Relaxed structures: GaSe

Sheets with different numbers of (0001) layers were taken from layered GaSe, stacked as in the bulk. Each sheet stands free in vacuum, and its atoms and in-plane lattice relaxed.

A sheet of GaSe (R3m), 1 layer, relaxed in r2SCAN+D3(BJ) (VASP):
4
Lattice="3.7514 0 0 -1.8757 3.2488 0 0 0 17.8191" pbc="T T F"
Se 0 2.166 6.531
Ga 0 0 7.692
Ga 0 0 10.126
Se 0 2.166 11.287

A sheet of GaSe (R3m), 2 layers, relaxed in r2SCAN+D3(BJ) (VASP):
8
Lattice="3.7529 0 0 -1.8764 3.2501 0 0 0 25.7578" pbc="T T F"
Se 0 2.167 6.478
Ga 0 0 7.638
Ga 0 0 10.072
Se 0 2.167 11.23
Se 0 0 14.527
Ga 1.876 1.083 15.685
Ga 1.876 1.083 18.119
Se 0 0 19.279

A sheet of GaSe (R3m), 3 layers, relaxed in r2SCAN+D3(BJ) (VASP):
12
Lattice="3.752 0 0 -1.876 3.2493 0 0 0 33.6966" pbc="T T F"
Se 0 2.166 6.396
Ga 0 0 7.556
Ga 0 0 9.991
Se 0 2.166 11.151
Se 0 0 14.474
Ga 1.876 1.083 15.633
Ga 1.876 1.083 18.062
Se 0 0 19.221
Se 1.876 1.083 22.545
Ga 0 2.166 23.704
Ga 0 2.166 26.14
Se 1.876 1.083 27.3
